Relaxed structures: W4Mo3

In W4Mo3, every Mo atom was replaced by V, Cr or Mn. Each began in the structure of W4Mo3, and the atoms and the lattice relaxed within its symmetry.

W4Mo3 (R-3m), relaxed in r2SCAN+rVV10:
{"group": "R-3m", "cell": {"a": 4.461, "c": 19.11}, "sites": [["Mo", "3a", 0, 0, 0], ["Mo", "6c", 0, 0, 0.143], ["W", "6c", 0, 0, 0.2858], ["W", "6c", 0, 0, 0.4286]]}

W4V3 (R-3m), relaxed in PBEsol:
{"group": "R-3m", "cell": {"a": 4.341, "c": 18.677}, "sites": [["V", "3a", 0, 0, 0], ["V", "6c", 0, 0, 0.1431], ["W", "6c", 0, 0, 0.2848], ["W", "6c", 0, 0, 0.4291]]}

W4Cr3 (R-3m), relaxed in PBEsol:
{"group": "R-3m", "cell": {"a": 4.276, "c": 18.467}, "sites": [["Cr", "3a", 0, 0, 0], ["Cr", "6c", 0, 0, 0.1433], ["W", "6c", 0, 0, 0.2851], ["W", "6c", 0, 0, 0.4301]]}

W4Mn3 (R-3m), spin-polarized, relaxed in PBEsol:
{"group": "R-3m", "cell": {"a": 4.259, "c": 18.425}, "sites": [["Mn", "3a", 0, 0, 0], ["Mn", "6c", 0, 0, 0.1417], ["W", "6c", 0, 0, 0.2852], ["W", "6c", 0, 0, 0.4307]]}

W4Mn3 (R-3m), spin-polarized, relaxed in r2SCAN+rVV10 (doubtful):
{"group": "R-3m", "cell": {"a": 4.367, "c": 18.486}, "sites": [["Mn", "3a", 0, 0, 0], ["Mn", "6c", 0, 0, 0.1447], ["W", "6c", 0, 0, 0.2855], ["W", "6c", 0, 0, 0.4294]]}

W4Mn3 (R-3m), held on the lattice of W4Mo3, spin-polarized, relaxed in r2SCAN:
{"group": "R-3m", "cell": {"a": 4.471, "c": 19.155}, "sites": [["Mn", "3a", 0, 0, 0], ["Mn", "6c", 0, 0, 0.1423], ["W", "6c", 0, 0, 0.2849], ["W", "6c", 0, 0, 0.4244]]}

W4Mn3 (R-3m), held on the lattice of W4Mo3, spin-polarized, relaxed in PBEsol:
{"group": "R-3m", "cell": {"a": 4.447, "c": 19.051}, "sites": [["Mn", "3a", 0, 0, 0], ["Mn", "6c", 0, 0, 0.1408], ["W", "6c", 0, 0, 0.2858], ["W", "6c", 0, 0, 0.4293]]}
